Relaxed structures: NaNbO3

In NaNbO3, every Nb atom was replaced by P, Sb or Bi. Each began in the structure of NaNbO3, and the atoms and the lattice relaxed within its symmetry.

NaBiO3 (R3c), held on the lattice of NaNbO3, relaxed in LDA (Quantum ESPRESSO) (doubtful):
{"group": "R3c", "cell": {"a": 5.413, "c": 13.565}, "sites": [["Bi", "6a", 0, 0, 0.0105], ["Na", "6a", 0, 0, 0.2864], ["O", "18b", 0.0552, 0.359, 0.0772]]}
